Relaxed structures: Y4GaAsS2

In Y4GaAsS2, one S atom in 8 (site 2 of 2) was replaced by O, P or Cl. All runs used one cell of 32 atoms, in which the atoms and the lattice relaxed.

Y4GaAsS2 (P2/m), relaxed in r2SCAN:
{"group": "P2/m", "cell": {"a": 7.048, "b": 3.968, "c": 7.049, "beta": 108.92}, "sites": [["As", "1f", 0, 0.5, 0.5], ["Ga", "1a", 0, 0, 0], ["S", "1e", 0.5, 0.5, 0], ["S", "1g", 0.5, 0, 0.5], ["Y", "2m", 0.2475, 0, 0.7521], ["Y", "2n", 0.2533, 0.5, 0.2526]]}

Y4GaAsS2 (P2/m), relaxed in PBEsol:
{"group": "P2/m", "cell": {"a": 6.92, "b": 3.916, "c": 6.952, "beta": 108.82}, "sites": [["As", "1e", 0.5, 0.5, 0], ["Ga", "1a", 0, 0, 0], ["S", "1f", 0, 0.5, 0.5], ["S", "1g", 0.5, 0, 0.5], ["Y", "2m", 0.249, 0, 0.7472], ["Y", "2n", 0.2556, 0.5, 0.2586]]}

Y4GaAsS2 (P2/m), relaxed in r2SCAN+D3(BJ)-ATM:
{"group": "P2/m", "cell": {"a": 7.018, "b": 3.952, "c": 7.019, "beta": 108.9}, "sites": [["As", "1f", 0, 0.5, 0.5], ["Ga", "1a", 0, 0, 0], ["S", "1e", 0.5, 0.5, 0], ["S", "1g", 0.5, 0, 0.5], ["Y", "2m", 0.2481, 0, 0.7521], ["Y", "2n", 0.2538, 0.5, 0.2529]]}

Y4GaAsS2 (P2/m), relaxed in HSE06:
{"group": "P2/m", "cell": {"a": 7.038, "b": 3.949, "c": 7.049, "beta": 108.88}, "sites": [["As", "1f", 0, 0.5, 0.5], ["Ga", "1a", 0, 0, 0], ["S", "1e", 0.5, 0.5, 0], ["S", "1g", 0.5, 0, 0.5], ["Y", "2m", 0.248, 0, 0.7521], ["Y", "2n", 0.2545, 0.5, 0.254]]}

Y4GaAsS2 (P2/m), relaxed in HISS:
{"group": "P2/m", "cell": {"a": 7.042, "b": 3.946, "c": 7.066, "beta": 108.93}, "sites": [["As", "1f", 0, 0.5, 0.5], ["Ga", "1a", 0, 0, 0], ["S", "1e", 0.5, 0.5, 0], ["S", "1g", 0.5, 0, 0.5], ["Y", "2m", 0.2461, 0, 0.7526], ["Y", "2n", 0.2526, 0.5, 0.253]]}

O substituting for S (site 2 of 2) in Y4GaAsS2 (P2/m), 1 in 8, relaxed in r2SCAN:
{"group": "C2/m", "cell": {"a": 14.015, "b": 15.701, "c": 8.13, "beta": 125.35}, "sites": [["As", "8j", 0.2495, 0.1248, 0.5023], ["Ga", "2a", 0, 0, 0], ["Ga", "2b", 0, 0.5, 0], ["Ga", "4g", 0, 0.2373, 0], ["O", "2c", 0, 0, 0.5], ["S", "2d", 0, 0.5, 0.5], ["S", "4h", 0, 0.2489, 0.5], ["S", "8j", 0.2497, 0.3756, 0.0015], ["Y", "4i", 0.2487, 0.5, 0.2468], ["Y", "4i", 0.2498, 0, 0.2508], ["Y", "8j", 0.0001, 0.1154, 0.7285], ["Y", "8j", 0.0002, 0.3721, 0.7518], ["Y", "8j", 0.2475, 0.2485, 0.2463]]}

O substituting for S (site 2 of 2) in Y4GaAsS2 (P2/m), 1 in 8, relaxed in PBEsol:
{"group": "C2/m", "cell": {"a": 13.743, "b": 15.515, "c": 8.019, "beta": 125.27}, "sites": [["As", "8j", 0.2493, 0.125, 0.997], ["Ga", "2a", 0, 0, 0], ["Ga", "2b", 0, 0.5, 0], ["Ga", "4g", 0, 0.2369, 0], ["O", "2c", 0, 0, 0.5], ["S", "2d", 0, 0.5, 0.5], ["S", "4h", 0, 0.2491, 0.5], ["S", "8j", 0.2497, 0.3756, 0.498], ["Y", "4i", 0.2453, 0, 0.7419], ["Y", "4i", 0.2476, 0.5, 0.7465], ["Y", "8j", 0.0015, 0.3721, 0.2542], ["Y", "8j", 0.0016, 0.1152, 0.2766], ["Y", "8j", 0.2487, 0.2511, 0.7453]]}

O substituting for S (site 2 of 2) in Y4GaAsS2 (P2/m), 1 in 8, relaxed in r2SCAN+D3(BJ)-ATM:
{"group": "C2/m", "cell": {"a": 13.957, "b": 15.643, "c": 8.1, "beta": 125.41}, "sites": [["As", "8j", 0.2495, 0.1249, 0.5021], ["Ga", "2a", 0, 0, 0], ["Ga", "2b", 0, 0.5, 0], ["Ga", "4g", 0, 0.2373, 0], ["O", "2c", 0, 0, 0.5], ["S", "2d", 0, 0.5, 0.5], ["S", "4h", 0, 0.249, 0.5], ["S", "8j", 0.2497, 0.3756, 0.0015], ["Y", "4i", 0.2497, 0.5, 0.2477], ["Y", "4i", 0.2499, 0.5, 0.7492], ["Y", "8j", 0.0003, 0.1154, 0.7287], ["Y", "8j", 0.0004, 0.3721, 0.7518], ["Y", "8j", 0.2479, 0.2485, 0.2465]]}

O substituting for S (site 2 of 2) in Y4GaAsS2 (P2/m), 1 in 8, relaxed in HSE06:
{"group": "C2/m", "cell": {"a": 13.999, "b": 15.637, "c": 8.125, "beta": 125.31}, "sites": [["As", "8j", 0.2495, 0.1249, 0.5023], ["Ga", "2a", 0, 0, 0], ["Ga", "2b", 0, 0.5, 0], ["Ga", "4g", 0, 0.2358, 0], ["O", "2c", 0, 0, 0.5], ["S", "2d", 0, 0.5, 0.5], ["S", "4h", 0, 0.249, 0.5], ["S", "8j", 0.2495, 0.3756, 0.0014], ["Y", "4i", 0.248, 0.5, 0.2458], ["Y", "4i", 0.2497, 0.5, 0.7488], ["Y", "8j", 0.0001, 0.3718, 0.7514], ["Y", "8j", 0.0001, 0.1151, 0.7269], ["Y", "8j", 0.2477, 0.2484, 0.2462]]}

O substituting for S (site 2 of 2) in Y4GaAsS2 (P2/m), 1 in 8, relaxed in HISS:
{"group": "C2/m", "cell": {"a": 14.007, "b": 15.622, "c": 8.126, "beta": 125.15}, "sites": [["As", "8j", 0.2495, 0.1248, 0.5026], ["Ga", "2a", 0, 0, 0], ["Ga", "2b", 0, 0.5, 0], ["Ga", "4g", 0, 0.2355, 0], ["O", "2c", 0, 0, 0.5], ["S", "2d", 0, 0.5, 0.5], ["S", "4h", 0, 0.2488, 0.5], ["S", "8j", 0.2495, 0.3756, 0.0015], ["Y", "4i", 0.2459, 0.5, 0.2441], ["Y", "4i", 0.2494, 0, 0.2508], ["Y", "8j", 0.0004, 0.3717, 0.2474], ["Y", "8j", 0.0005, 0.1151, 0.2728], ["Y", "8j", 0.2463, 0.2482, 0.2454]]}

P substituting for S (site 2 of 2) in Y4GaAsS2 (P2/m), 1 in 8, relaxed in r2SCAN:
{"group": "C2/m", "cell": {"a": 14.082, "b": 15.895, "c": 8.198, "beta": 125.39}, "sites": [["As", "8j", 0.2494, 0.3748, 0.9982], ["Ga", "2a", 0, 0, 0], ["Ga", "2b", 0, 0.5, 0], ["Ga", "4g", 0, 0.2497, 0], ["P", "2c", 0, 0, 0.5], ["S", "2d", 0, 0.5, 0.5], ["S", "4h", 0, 0.2506, 0.5], ["S", "8j", 0.2491, 0.3745, 0.5002], ["Y", "4i", 0.2477, 0, 0.2478], ["Y", "4i", 0.2485, 0, 0.7486], ["Y", "8j", 0.0006, 0.3749, 0.2542], ["Y", "8j", 0.0006, 0.1243, 0.2572], ["Y", "8j", 0.2481, 0.2502, 0.2477]]}

P substituting for S (site 2 of 2) in Y4GaAsS2 (P2/m), 1 in 8, relaxed in PBEsol:
{"group": "C2/m", "cell": {"a": 13.82, "b": 15.688, "c": 8.081, "beta": 125.22}, "sites": [["As", "8j", 0.2495, 0.3749, 0.9985], ["Ga", "2a", 0, 0, 0], ["Ga", "2b", 0, 0.5, 0], ["Ga", "4g", 0, 0.2501, 0], ["P", "2c", 0, 0, 0.5], ["S", "2d", 0, 0.5, 0.5], ["S", "4h", 0, 0.2503, 0.5], ["S", "8j", 0.2494, 0.3746, 0.5002], ["Y", "4i", 0.2466, 0, 0.7448], ["Y", "4i", 0.2488, 0.5, 0.7465], ["Y", "8j", 0.0016, 0.3751, 0.2594], ["Y", "8j", 0.0018, 0.1248, 0.2609], ["Y", "8j", 0.2485, 0.2497, 0.7468]]}

P substituting for S (site 2 of 2) in Y4GaAsS2 (P2/m), 1 in 8, relaxed in r2SCAN+D3(BJ)-ATM:
{"group": "C2/m", "cell": {"a": 14.02, "b": 15.834, "c": 8.166, "beta": 125.38}, "sites": [["As", "8j", 0.2494, 0.3748, 0.9982], ["Ga", "2a", 0, 0, 0], ["Ga", "2b", 0, 0.5, 0], ["Ga", "4g", 0, 0.2498, 0], ["P", "2c", 0, 0, 0.5], ["S", "2d", 0, 0.5, 0.5], ["S", "4h", 0, 0.2506, 0.5], ["S", "8j", 0.2492, 0.3745, 0.5003], ["Y", "4i", 0.2481, 0, 0.2484], ["Y", "4i", 0.2483, 0, 0.7482], ["Y", "8j", 0.0007, 0.375, 0.2546], ["Y", "8j", 0.0008, 0.1243, 0.2574], ["Y", "8j", 0.2485, 0.2502, 0.2484]]}

P substituting for S (site 2 of 2) in Y4GaAsS2 (P2/m), 1 in 8, relaxed in HSE06:
{"group": "C2/m", "cell": {"a": 14.074, "b": 15.82, "c": 8.199, "beta": 125.42}, "sites": [["As", "8j", 0.2494, 0.3748, 0.9981], ["Ga", "2a", 0, 0, 0], ["Ga", "2b", 0, 0.5, 0], ["Ga", "4g", 0, 0.2501, 0], ["P", "2c", 0, 0, 0.5], ["S", "2d", 0, 0.5, 0.5], ["S", "4h", 0, 0.2505, 0.5], ["S", "8j", 0.2491, 0.3745, 0.5004], ["Y", "4i", 0.248, 0, 0.2482], ["Y", "4i", 0.248, 0, 0.7481], ["Y", "8j", 0.0006, 0.375, 0.2557], ["Y", "8j", 0.0006, 0.1243, 0.2582], ["Y", "8j", 0.2484, 0.2503, 0.2482]]}

P substituting for S (site 2 of 2) in Y4GaAsS2 (P2/m), 1 in 8, relaxed in HISS:
{"group": "C2/m", "cell": {"a": 14.116, "b": 15.802, "c": 8.212, "beta": 125.52}, "sites": [["As", "8j", 0.2492, 0.3747, 0.9979], ["Ga", "2a", 0, 0, 0], ["Ga", "2b", 0, 0.5, 0], ["Ga", "4g", 0, 0.25, 0], ["P", "2c", 0, 0, 0.5], ["S", "2d", 0, 0.5, 0.5], ["S", "4h", 0, 0.2507, 0.5], ["S", "8j", 0.249, 0.3745, 0.5004], ["Y", "4i", 0.2466, 0, 0.2462], ["Y", "4i", 0.2489, 0, 0.7495], ["Y", "8j", 0.0001, 0.1241, 0.2566], ["Y", "8j", 0.0002, 0.3749, 0.2537], ["Y", "8j", 0.2471, 0.2503, 0.2464]]}

Cl substituting for S (site 2 of 2) in Y4GaAsS2 (P2/m), 1 in 8, relaxed in r2SCAN:
{"group": "C2/m", "cell": {"a": 14.078, "b": 15.934, "c": 8.185, "beta": 125.19}, "sites": [["As", "8j", 0.2487, 0.1245, 0.4995], ["Cl", "2c", 0, 0, 0.5], ["Ga", "2a", 0, 0, 0], ["Ga", "2b", 0, 0.5, 0], ["Ga", "4g", 0, 0.2539, 0], ["S", "2d", 0, 0.5, 0.5], ["S", "4h", 0, 0.2498, 0.5], ["S", "8j", 0.249, 0.1246, 0.9982], ["Y", "4i", 0.2398, 0.5, 0.2396], ["Y", "4i", 0.2468, 0, 0.2468], ["Y", "8j", 0.0004, 0.376, 0.2546], ["Y", "8j", 0.0005, 0.1294, 0.7572], ["Y", "8j", 0.2474, 0.2506, 0.248]]}

Cl substituting for S (site 2 of 2) in Y4GaAsS2 (P2/m), 1 in 8, relaxed in PBEsol:
{"group": "C2/m", "cell": {"a": 13.866, "b": 15.698, "c": 8.073, "beta": 125.36}, "sites": [["As", "8j", 0.2489, 0.1246, 0.4995], ["Cl", "2c", 0, 0, 0.5], ["Ga", "2a", 0, 0, 0], ["Ga", "2b", 0, 0.5, 0], ["Ga", "4g", 0, 0.2537, 0], ["S", "2d", 0, 0.5, 0.5], ["S", "4h", 0, 0.25, 0.5], ["S", "8j", 0.2493, 0.1247, 0.9988], ["Y", "4i", 0.2438, 0.5, 0.2415], ["Y", "4i", 0.2496, 0.5, 0.7517], ["Y", "8j", 0.0008, 0.376, 0.7429], ["Y", "8j", 0.0015, 0.1289, 0.7528], ["Y", "8j", 0.2494, 0.2496, 0.7509]]}

Cl substituting for S (site 2 of 2) in Y4GaAsS2 (P2/m), 1 in 8, relaxed in r2SCAN+D3(BJ)-ATM:
{"group": "C2/m", "cell": {"a": 14.019, "b": 15.867, "c": 8.153, "beta": 125.22}, "sites": [["As", "8j", 0.2488, 0.1245, 0.4996], ["Cl", "2c", 0, 0, 0.5], ["Ga", "2a", 0, 0, 0], ["Ga", "2b", 0, 0.5, 0], ["Ga", "4g", 0, 0.2538, 0], ["S", "2d", 0, 0.5, 0.5], ["S", "4h", 0, 0.2498, 0.5], ["S", "8j", 0.2491, 0.1247, 0.9983], ["Y", "4i", 0.2404, 0.5, 0.2399], ["Y", "4i", 0.2472, 0, 0.247], ["Y", "8j", 0.0002, 0.376, 0.2546], ["Y", "8j", 0.0006, 0.1292, 0.7566], ["Y", "8j", 0.2478, 0.2505, 0.2481]]}

Cl substituting for S (site 2 of 2) in Y4GaAsS2 (P2/m), 1 in 8, relaxed in HSE06:
{"group": "C2/m", "cell": {"a": 14.063, "b": 15.86, "c": 8.183, "beta": 125.15}, "sites": [["As", "8j", 0.2487, 0.1245, 0.4995], ["Cl", "2c", 0, 0, 0.5], ["Ga", "2a", 0, 0, 0], ["Ga", "2b", 0, 0.5, 0], ["Ga", "4g", 0, 0.2546, 0], ["S", "2d", 0, 0.5, 0.5], ["S", "4h", 0, 0.2498, 0.5], ["S", "8j", 0.2489, 0.1246, 0.9981], ["Y", "4i", 0.2399, 0.5, 0.2395], ["Y", "4i", 0.2469, 0, 0.2466], ["Y", "8j", 0.0004, 0.1296, 0.7563], ["Y", "8j", 0.0004, 0.3762, 0.2562], ["Y", "8j", 0.2476, 0.2506, 0.2479]]}

Cl substituting for S (site 2 of 2) in Y4GaAsS2 (P2/m), 1 in 8, relaxed in HISS:
{"group": "C2/m", "cell": {"a": 14.071, "b": 15.856, "c": 8.184, "beta": 125.06}, "sites": [["As", "8j", 0.2487, 0.1245, 0.4995], ["Cl", "2c", 0, 0, 0.5], ["Ga", "2a", 0, 0, 0], ["Ga", "2b", 0, 0.5, 0], ["Ga", "4g", 0, 0.2546, 0], ["S", "2d", 0, 0.5, 0.5], ["S", "4h", 0, 0.2497, 0.5], ["S", "8j", 0.2489, 0.1246, 0.9981], ["Y", "4i", 0.239, 0.5, 0.2389], ["Y", "4i", 0.2456, 0, 0.2459], ["Y", "8j", 0.0001, 0.1296, 0.7573], ["Y", "8j", 0.0008, 0.3761, 0.2555], ["Y", "8j", 0.2464, 0.2506, 0.2472]]}
